Computed properties of Ir3Ni3Cd8 (C2/m)

The starting structure is that of Ni3Sn4 (C2/m), with half of the Ni replaced by Ir and Sn replaced by Cd in one ordered arrangement.

VASP relaxed the cell in PBE, with PBE PAW potentials (Ni, Cd, Ir), a 450 eV cutoff, Gaussian smearing of 0.1 eV. That geometry also served for r2SCAN (VASP). A copy was also relaxed with the machine-learned potential SevenNet-0.

Computing times, on virtual CPUs of a shared server
Method | k-points | One run
PBE (VASP) | 8×8×3 | 4.4 min on 8 CPUs
r2SCAN (VASP) | 8×8×3 | 11 min on 16 CPUs
SevenNet-0 | n/a | under 1 s on 1 CPU
One run is the wall time to compute the 14-atom cell from scratch, at fixed geometry with those k-points, plus any analysis of its bands, orbitals and charges, which differs between methods.

The density of states is a broadened average over interpolated bands, and can be 20% or more from the value at the Fermi level itself. The properties listed below are for a state with no moment on Ni. The k-mesh alone can make changes of about 3% in the density of states, so its trend here is hardly resolved.

Property | PBE | SevenNet-0 | r2SCAN
Formation energy (eV/atom) | 0.136 | 0.142 | n/a
Volume per atom (Å³) | 17.80 | 17.73 | n/a
Bulk modulus (GPa) | n/a | 92 | n/a
Density of states within 0.4 eV of E_F (states/eV per atom) | 0.76 | n/a | 0.69

It has no band gap in PBE, and the states at the Fermi level are mainly Ni d and Ir d.

At 0 K, SevenNet-0 finds a vibration that is very soft or unstable. In PBE it is unstable against its elements.

The crystal is monoclinic (C2/m). Its primitive cell in fractional coordinates:
a, b, c = 5.203, 5.203, 13.286 Å; α, β, γ = 111.67°, 111.67°, 49.3°
Ni 0 0 0
Ni 0.7946 0.7946 0.3024
Ni 0.2054 0.2054 0.6976
Cd 0.5037 0.5037 0.1403
Cd 0.5125 0.5125 0.3629
Cd 0.7779 0.7779 0.083
Cd 0.2366 0.2366 0.4118
Cd 0.4875 0.4875 0.6371
Cd 0.4963 0.4963 0.8597
Cd 0.7634 0.7634 0.5882
Cd 0.2221 0.2221 0.917
Ir 0.2203 0.2203 0.1921
Ir 0 0 0.5
Ir 0.7797 0.7797 0.8079